Monoclinic CaYFe4O7 from first principles

The starting structure is that of BaYFe4O7 (I-4), with Ba replaced by Ca.

VASP relaxed the atoms and the lattice in PBE+U, with PBE PAW potentials (O, Ca_pv, Fe_pv, Y_sv), a 520 eV cutoff, Gaussian smearing of 0.05 eV, U = 5.3 eV on Fe d and 4×4×3 k-points along the computed cell's own vectors. r2SCAN was run once at that geometry, with no U, from the same starting spins. The spins are collinear and spin–orbit coupling is left out, so no moment has an orbital part. An atom's moment is the part within a sphere round it, so the atoms' moments needn't add up to the cell's. In a test, such moments on V to Ni lay typically 0.2 to 0.4 μB from measured ordered moments. In a test, a search of spin orders like the one below ended with antiparallel spins for three in four known antiferromagnets, and with parallel ones for seven in eight ferromagnets.

Computing times, on virtual CPUs of a shared server
Method | k-points | Work | Runs | Total CPU time
PBE+U (VASP) | 4×4×3 | 1 cell of 26 atoms, relaxed | 13 | 17 h
r2SCAN (VASP) | 4×4×3 | 1 cell of 26 atoms, fixed geometry | 1 | 3.4 h
A total includes any relaxation, mostly from another method's geometry, and further runs for band edges, spin states, other properties or references, whose cells and meshes can differ.

A machine-learned potential finds that the relaxed structure, once disturbed, distorts and gains about 23 meV per atom or more. The PBE+U formation energy is against the pure elements, each relaxed by the same method but with no U on Fe. It includes the fitted corrections of Wang et al. (2021) that the Materials Project uses: −0.687 eV for each O and −2.256 eV for each Fe. In a test on known compounds, such values lay typically 0.05 eV per atom from measured enthalpies, and over 0.18 in one case of ten. It doesn't show whether the crystal is stable against other compounds.

Net spin moment of the 26-atom cell: PBE+U gives 0.00 μB, r2SCAN gives 0.00 μB
Formation energy: PBE+U gives −2.206 eV/atom
Volume: PBE+U gives 13.49 Å³ per atom

In PBE+U the state given has antiparallel spins that cancel, and a gap at the computed k-points. Its spins started with sizes of 5 μB on Fe. The cell was doubled to hold this order. The crystal was first relaxed from a start with parallel spins, and two other patterns of signs were then tried at that geometry. The lower lay 56 meV per atom of Fe below the first state, so it was relaxed in its turn and is the one given. The first had parallel spins, with a net moment of 34.00 μB for this cell. An order that wasn't tried may lie lower. The relaxation kept the symmetry of the atoms and their starting spins. Any distortions of under 0.02 Å were then averaged out. The crystal started in the space group I-4 and ended in C2. That change may belong to this one state at 0 K, and need not be seen in a sample.

The crystal is monoclinic (C2). Its 26-atom cell in POSCAR format:
CaYFe4O7
1.0
-3.1575 3.197 4.4838
3.1575 -3.197 4.4838
6.1151 6.194 0
O Ca Fe Y
14 2 8 2
Direct
0.7999 0.2881 0.0761
0.7881 0.2999 0.4239
0.3836 0.5406 0.2543
0.0406 0.8836 0.2457
0.7415 0.7415 0
0.2485 0.2485 0
0.4943 0.9943 0.25
0.2999 0.7881 0.5761
0.2881 0.7999 0.9239
0.8836 0.0406 0.7543
0.5406 0.3836 0.7457
0.2415 0.2415 0.5
0.7485 0.7485 0.5
0.9943 0.4943 0.75
0.0025 0.5025 0.25
0.5025 0.0025 0.75
0.7814 0.9878 0.357
0.4878 0.2814 0.143
0.2596 0.9699 0.3979
0.4699 0.7596 0.1021
0.2814 0.4878 0.857
0.9878 0.7814 0.643
0.7596 0.4699 0.8979
0.9699 0.2596 0.6021
0.0023 0.0023 0
0.5023 0.5023 0.5

Spin moments in μB, in the same order of atoms:
PBE+U: 0.12 0.12 −0.02 −0.02 0.00 0.00 −0.13 −0.12 −0.12 0.02 0.02 0.00 0.00 0.13 0.00 0.00 3.68 3.68 −3.94 −3.94 −3.68 −3.68 3.94 3.94 0.00 0.00
r2SCAN: 0.17 0.17 0.00 0.00 0.00 0.00 −0.08 −0.17 −0.17 0.00 0.00 0.00 0.00 0.08 0.00 0.00 3.58 3.58 −3.69 −3.69 −3.58 −3.58 3.69 3.69 0.00 0.00